Relaxed structures: MgPbGe2N4

Hydrostatic pressure was applied to MgPbGe2N4. The atoms and the lattice relaxed at each pressure.

MgPbGe2N4 (Cm), at 2.5 GPa, relaxed in PBE (Quantum ESPRESSO):
{"group": "Cm", "cell": {"a": 9.169, "b": 5.629, "c": 5.225, "beta": 123.86}, "sites": [["Ge", "2a", 0.1143, 0.5, 0.6207], ["Ge", "2a", 0.375, 0, 0.8738], ["Mg", "2a", 0.1675, 0, 0.0976], ["N", "2a", 0.0962, 0.5, 0.249], ["N", "2a", 0.3872, 0, 0.5361], ["N", "4b", 0.2434, 0.2493, 0.8917], ["Pb", "2a", 0.3731, 0.5, 0.3393]]}

MgPbGe2N4 (Cm), at 5 GPa, relaxed in PBE (Quantum ESPRESSO):
{"group": "Cm", "cell": {"a": 9.057, "b": 5.59, "c": 5.192, "beta": 123.78}, "sites": [["Ge", "2a", 0.1146, 0.5, 0.6202], ["Ge", "2a", 0.3751, 0, 0.8738], ["Mg", "2a", 0.1629, 0, 0.0955], ["N", "2a", 0.0981, 0.5, 0.2492], ["N", "2a", 0.3852, 0, 0.5329], ["N", "4b", 0.2439, 0.2498, 0.8935], ["Pb", "2a", 0.3763, 0.5, 0.3415]]}

MgPbGe2N4 (Cm), at 7.5 GPa, relaxed in PBE (Quantum ESPRESSO):
{"group": "Cm", "cell": {"a": 8.956, "b": 5.556, "c": 5.163, "beta": 123.71}, "sites": [["Ge", "2a", 0.1148, 0.5, 0.6197], ["Ge", "2a", 0.3754, 0, 0.8737], ["Mg", "2a", 0.1587, 0, 0.0935], ["N", "2a", 0.0998, 0.5, 0.2495], ["N", "2a", 0.3834, 0, 0.5299], ["N", "4b", 0.2443, 0.2504, 0.8951], ["Pb", "2a", 0.3793, 0.5, 0.3435]]}

MgPbGe2N4 (Cm), at 10 GPa, relaxed in PBE (Quantum ESPRESSO):
{"group": "Cm", "cell": {"a": 8.863, "b": 5.525, "c": 5.136, "beta": 123.65}, "sites": [["Ge", "2a", 0.115, 0.5, 0.6192], ["Ge", "2a", 0.3756, 0, 0.8736], ["Mg", "2a", 0.1548, 0, 0.0916], ["N", "2a", 0.1014, 0.5, 0.2498], ["N", "2a", 0.3817, 0, 0.5272], ["N", "4b", 0.2448, 0.2509, 0.8966], ["Pb", "2a", 0.382, 0.5, 0.3453]]}
